Relaxed structures: InGa2Al3As6

In InGa2Al3As6, one In atom in 4 was replaced by Si or Cd. All runs used one cell of 48 atoms, in which the atoms and the lattice relaxed.

InGa2Al3As6 (Pmm2), relaxed in r2SCAN+D4 (our DFT code):
{"group": "Pmm2", "cell": {"a": 4.042, "b": 12.148, "c": 5.729}, "sites": [["Al", "1a", 0, 0, 0.9985], ["Al", "2h", 0.5, 0.1625, 0.4992], ["As", "1b", 0, 0.5, 0.7815], ["As", "1c", 0.5, 0, 0.2454], ["As", "2g", 0, 0.1642, 0.7447], ["As", "2h", 0.5, 0.3226, 0.2427], ["Ga", "2g", 0, 0.3272, 0.0007], ["In", "1d", 0.5, 0.5, 0.4998]]}

InGa2Al3As6 (Pmm2), relaxed in HSE06 (our DFT code):
{"group": "Pmm2", "cell": {"a": 4.063, "b": 12.208, "c": 5.756}, "sites": [["Al", "1a", 0, 0, 0.9983], ["Al", "2h", 0.5, 0.1623, 0.499], ["As", "1b", 0, 0.5, 0.7806], ["As", "1c", 0.5, 0, 0.2451], ["As", "2g", 0, 0.1639, 0.7446], ["As", "2h", 0.5, 0.3228, 0.2435], ["Ga", "2g", 0, 0.3272, 0.0008], ["In", "1d", 0.5, 0.5, 0.5002]]}

Si substituting for In in InGa2Al3As6 (Pmm2), 1 in 4, relaxed in r2SCAN (our DFT code):
{"group": "Amm2", "cell": {"a": 12.195, "b": 16.162, "c": 11.432}, "sites": [["Al", "4c", 0.162, 0, 0.3745], ["Al", "4c", 0.1632, 0, 0.8743], ["Al", "4d", 0, 0.1251, 0.6259], ["Al", "4d", 0, 0.1254, 0.1244], ["Al", "8f", 0.1639, 0.2478, 0.3754], ["As", "2a", 0, 0, 0.0018], ["As", "2a", 0, 0, 0.502], ["As", "4c", 0.3225, 0, 0.503], ["As", "4c", 0.3335, 0, 0.9926], ["As", "4d", 0, 0.2491, 0.5005], ["As", "4e", 0.5, 0.1158, 0.7459], ["As", "4e", 0.5, 0.1268, 0.234], ["As", "8f", 0.1634, 0.1258, 0.7541], ["As", "8f", 0.1656, 0.1238, 0.2491], ["As", "8f", 0.3236, 0.2475, 0.506], ["Ga", "8f", 0.3268, 0.1221, 0.6291], ["Ga", "8f", 0.3297, 0.125, 0.1214], ["In", "2b", 0.5, 0, 0.3746], ["In", "4e", 0.5, 0.2486, 0.8779], ["Si", "2b", 0.5, 0, 0.875]]}

Si substituting for In in InGa2Al3As6 (Pmm2), 1 in 4, relaxed in PBEsol (our DFT code):
{"group": "Amm2", "cell": {"a": 12.175, "b": 16.141, "c": 11.416}, "sites": [["Al", "4c", 0.1619, 0, 0.3744], ["Al", "4c", 0.1634, 0, 0.8742], ["Al", "4d", 0, 0.1252, 0.6262], ["Al", "4d", 0, 0.1256, 0.1242], ["Al", "8f", 0.1642, 0.2475, 0.3753], ["As", "2a", 0, 0, 0.0018], ["As", "2a", 0, 0, 0.5024], ["As", "4c", 0.3227, 0, 0.5029], ["As", "4c", 0.3343, 0, 0.9928], ["As", "4d", 0, 0.2489, 0.5003], ["As", "4e", 0.5, 0.1161, 0.7459], ["As", "4e", 0.5, 0.1268, 0.2345], ["As", "8f", 0.1636, 0.126, 0.7542], ["As", "8f", 0.1659, 0.1236, 0.2486], ["As", "8f", 0.324, 0.2473, 0.5063], ["Ga", "8f", 0.3269, 0.122, 0.6293], ["Ga", "8f", 0.3301, 0.125, 0.1213], ["In", "2b", 0.5, 0, 0.3746], ["In", "4e", 0.5, 0.2485, 0.8781], ["Si", "2b", 0.5, 0, 0.8747]]}

Si substituting for In in InGa2Al3As6 (Pmm2), 1 in 4, relaxed in r2SCAN+D4 (our DFT code):
{"group": "Amm2", "cell": {"a": 12.152, "b": 16.105, "c": 11.385}, "sites": [["Al", "4c", 0.162, 0, 0.3745], ["Al", "4c", 0.1631, 0, 0.8743], ["Al", "4d", 0, 0.1252, 0.626], ["Al", "4d", 0, 0.1255, 0.1243], ["Al", "8f", 0.1639, 0.2478, 0.3753], ["As", "2a", 0, 0, 0.0018], ["As", "2a", 0, 0, 0.5021], ["As", "4c", 0.3225, 0, 0.5031], ["As", "4c", 0.3334, 0, 0.9925], ["As", "4d", 0, 0.2491, 0.5005], ["As", "4e", 0.5, 0.1158, 0.746], ["As", "4e", 0.5, 0.1268, 0.2338], ["As", "8f", 0.1634, 0.1258, 0.7542], ["As", "8f", 0.1656, 0.1237, 0.249], ["As", "8f", 0.3236, 0.2474, 0.5061], ["Ga", "8f", 0.3269, 0.1221, 0.6292], ["Ga", "8f", 0.3296, 0.1249, 0.1213], ["In", "2b", 0.5, 0, 0.3746], ["In", "4e", 0.5, 0.2487, 0.8779], ["Si", "2b", 0.5, 0, 0.8752]]}

Si substituting for In in InGa2Al3As6 (Pmm2), 1 in 4, relaxed in HSE06 (our DFT code):
{"group": "Amm2", "cell": {"a": 12.235, "b": 16.192, "c": 11.423}, "sites": [["Al", "4c", 0.1619, 0, 0.3746], ["Al", "4c", 0.1626, 0, 0.8749], ["Al", "4d", 0, 0.1252, 0.626], ["Al", "4d", 0, 0.1254, 0.1242], ["Al", "8f", 0.1639, 0.2479, 0.3757], ["As", "2a", 0, 0, 0.0018], ["As", "2a", 0, 0, 0.502], ["As", "4c", 0.3227, 0, 0.5025], ["As", "4c", 0.3326, 0, 0.9919], ["As", "4d", 0, 0.2491, 0.5005], ["As", "4e", 0.5, 0.1157, 0.7462], ["As", "4e", 0.5, 0.1267, 0.2341], ["As", "8f", 0.1631, 0.1257, 0.7542], ["As", "8f", 0.1654, 0.1238, 0.2491], ["As", "8f", 0.3239, 0.2474, 0.5057], ["Ga", "8f", 0.3267, 0.1219, 0.6293], ["Ga", "8f", 0.3294, 0.1248, 0.1211], ["In", "2b", 0.5, 0, 0.3744], ["In", "4e", 0.5, 0.2486, 0.8778], ["Si", "2b", 0.5, 0, 0.8756]]}

Si substituting for In in InGa2Al3As6 (Pmm2), 1 in 4, relaxed in LDA (CP2K):
{"group": "Amm2", "cell": {"a": 12.118, "b": 16.024, "c": 11.319}, "sites": [["Al", "4c", 0.162, 0, 0.3745], ["Al", "4c", 0.1629, 0, 0.8746], ["Al", "4d", 0, 0.1252, 0.6261], ["Al", "4d", 0, 0.1255, 0.1243], ["Al", "8f", 0.1642, 0.2477, 0.3755], ["As", "2a", 0, 0, 0.0019], ["As", "2a", 0, 0, 0.5022], ["As", "4c", 0.3226, 0, 0.5026], ["As", "4c", 0.3327, 0, 0.9924], ["As", "4d", 0, 0.249, 0.5002], ["As", "4e", 0.5, 0.1162, 0.7455], ["As", "4e", 0.5, 0.1267, 0.2339], ["As", "8f", 0.1632, 0.1259, 0.7543], ["As", "8f", 0.1656, 0.1237, 0.2488], ["As", "8f", 0.3238, 0.2473, 0.506], ["Ga", "8f", 0.3269, 0.1219, 0.6295], ["Ga", "8f", 0.3297, 0.1248, 0.1212], ["In", "2b", 0.5, 0, 0.3746], ["In", "4e", 0.5, 0.2486, 0.878], ["Si", "2b", 0.5, 0, 0.8756]]}

Cd substituting for In in InGa2Al3As6 (Pmm2), 1 in 4, relaxed in r2SCAN (our DFT code):
{"group": "Amm2", "cell": {"a": 12.201, "b": 16.152, "c": 11.527}, "sites": [["Al", "4c", 0.1621, 0, 0.3755], ["Al", "4c", 0.1635, 0, 0.8771], ["Al", "4d", 0, 0.1247, 0.1261], ["Al", "4d", 0, 0.125, 0.6263], ["Al", "8f", 0.1622, 0.2494, 0.8755], ["As", "2a", 0, 0, 0.0017], ["As", "2a", 0, 0, 0.5024], ["As", "4c", 0.3224, 0, 0.503], ["As", "4c", 0.323, 0, 0.0034], ["As", "4d", 0, 0.2498, 0.0026], ["As", "4e", 0.5, 0.1226, 0.7323], ["As", "4e", 0.5, 0.1255, 0.2336], ["As", "8f", 0.1638, 0.1254, 0.2532], ["As", "8f", 0.1648, 0.1247, 0.7521], ["As", "8f", 0.3227, 0.249, 0.0028], ["Cd", "2b", 0.5, 0, 0.8799], ["Ga", "8f", 0.3262, 0.1237, 0.1249], ["Ga", "8f", 0.3283, 0.1256, 0.6244], ["In", "2b", 0.5, 0, 0.3758], ["In", "4e", 0.5, 0.2476, 0.8745]]}

Cd substituting for In in InGa2Al3As6 (Pmm2), 1 in 4, relaxed in PBEsol (our DFT code):
{"group": "Amm2", "cell": {"a": 12.171, "b": 16.144, "c": 11.508}, "sites": [["Al", "4c", 0.1624, 0, 0.3753], ["Al", "4c", 0.1638, 0, 0.8768], ["Al", "4d", 0, 0.1247, 0.1261], ["Al", "4d", 0, 0.125, 0.6263], ["Al", "8f", 0.1624, 0.2493, 0.8755], ["As", "2a", 0, 0, 0.0018], ["As", "2a", 0, 0, 0.5025], ["As", "4c", 0.3228, 0, 0.5035], ["As", "4c", 0.3239, 0, 0.0032], ["As", "4d", 0, 0.2497, 0.0027], ["As", "4e", 0.5, 0.122, 0.7337], ["As", "4e", 0.5, 0.1254, 0.234], ["As", "8f", 0.1641, 0.1254, 0.2532], ["As", "8f", 0.1652, 0.1246, 0.7518], ["As", "8f", 0.3233, 0.249, 0.0029], ["Cd", "2b", 0.5, 0, 0.8796], ["Ga", "8f", 0.3265, 0.1237, 0.1247], ["Ga", "8f", 0.329, 0.1258, 0.6243], ["In", "2b", 0.5, 0, 0.3757], ["In", "4e", 0.5, 0.2476, 0.8738]]}

Cd substituting for In in InGa2Al3As6 (Pmm2), 1 in 4, relaxed in r2SCAN+D4 (our DFT code):
{"group": "Amm2", "cell": {"a": 12.158, "b": 16.091, "c": 11.488}, "sites": [["Al", "4c", 0.1621, 0, 0.3754], ["Al", "4c", 0.1635, 0, 0.8771], ["Al", "4d", 0, 0.1247, 0.126], ["Al", "4d", 0, 0.125, 0.6263], ["Al", "8f", 0.1621, 0.2494, 0.8755], ["As", "2a", 0, 0, 0.0017], ["As", "2a", 0, 0, 0.5025], ["As", "4c", 0.3223, 0, 0.503], ["As", "4c", 0.3229, 0, 0.0034], ["As", "4d", 0, 0.2498, 0.0026], ["As", "4e", 0.5, 0.1225, 0.7323], ["As", "4e", 0.5, 0.1256, 0.2336], ["As", "8f", 0.1637, 0.1254, 0.2532], ["As", "8f", 0.1648, 0.1246, 0.752], ["As", "8f", 0.3227, 0.249, 0.0028], ["Cd", "2b", 0.5, 0, 0.8801], ["Ga", "8f", 0.3262, 0.1237, 0.125], ["Ga", "8f", 0.3283, 0.1256, 0.6244], ["In", "2b", 0.5, 0, 0.376], ["In", "4e", 0.5, 0.2475, 0.8746]]}

Cd substituting for In in InGa2Al3As6 (Pmm2), 1 in 4, relaxed in HSE06 (our DFT code):
{"group": "Amm2", "cell": {"a": 12.254, "b": 16.135, "c": 11.542}, "sites": [["Al", "4c", 0.1617, 0, 0.3756], ["Al", "4c", 0.1629, 0, 0.8778], ["Al", "4d", 0, 0.1246, 0.1264], ["Al", "4d", 0, 0.125, 0.6265], ["Al", "8f", 0.1617, 0.2493, 0.8757], ["As", "2a", 0, 0, 0.0017], ["As", "2a", 0, 0, 0.5022], ["As", "4c", 0.3223, 0, 0.5021], ["As", "4c", 0.3227, 0, 0.0025], ["As", "4d", 0, 0.2497, 0.0025], ["As", "4e", 0.5, 0.1229, 0.7315], ["As", "4e", 0.5, 0.1256, 0.2334], ["As", "8f", 0.1634, 0.1254, 0.2531], ["As", "8f", 0.1643, 0.1245, 0.7519], ["As", "8f", 0.3226, 0.2489, 0.0021], ["Cd", "2b", 0.5, 0, 0.8809], ["Ga", "8f", 0.3257, 0.1236, 0.1253], ["Ga", "8f", 0.3277, 0.1256, 0.6246], ["In", "2b", 0.5, 0, 0.3766], ["In", "4e", 0.5, 0.2475, 0.8756]]}

Cd substituting for In in InGa2Al3As6 (Pmm2), 1 in 4, relaxed in LDA (CP2K):
{"group": "Amm2", "cell": {"a": 12.086, "b": 16.03, "c": 11.425}, "sites": [["Al", "4c", 0.1624, 0, 0.3754], ["Al", "4c", 0.1637, 0, 0.8768], ["Al", "4d", 0, 0.1246, 0.126], ["Al", "4d", 0, 0.125, 0.6263], ["Al", "8f", 0.1623, 0.2494, 0.8755], ["As", "2a", 0, 0, 0.0016], ["As", "2a", 0, 0, 0.5025], ["As", "4c", 0.3226, 0, 0.5034], ["As", "4c", 0.3237, 0, 0.0029], ["As", "4d", 0, 0.2498, 0.0027], ["As", "4e", 0.5, 0.122, 0.7336], ["As", "4e", 0.5, 0.1254, 0.2339], ["As", "8f", 0.1638, 0.1254, 0.2533], ["As", "8f", 0.1649, 0.1247, 0.7521], ["As", "8f", 0.3231, 0.249, 0.0027], ["Cd", "2b", 0.5, 0, 0.8796], ["Ga", "8f", 0.3263, 0.1237, 0.1247], ["Ga", "8f", 0.3287, 0.1258, 0.6244], ["In", "2b", 0.5, 0, 0.3758], ["In", "4e", 0.5, 0.2478, 0.8739]]}
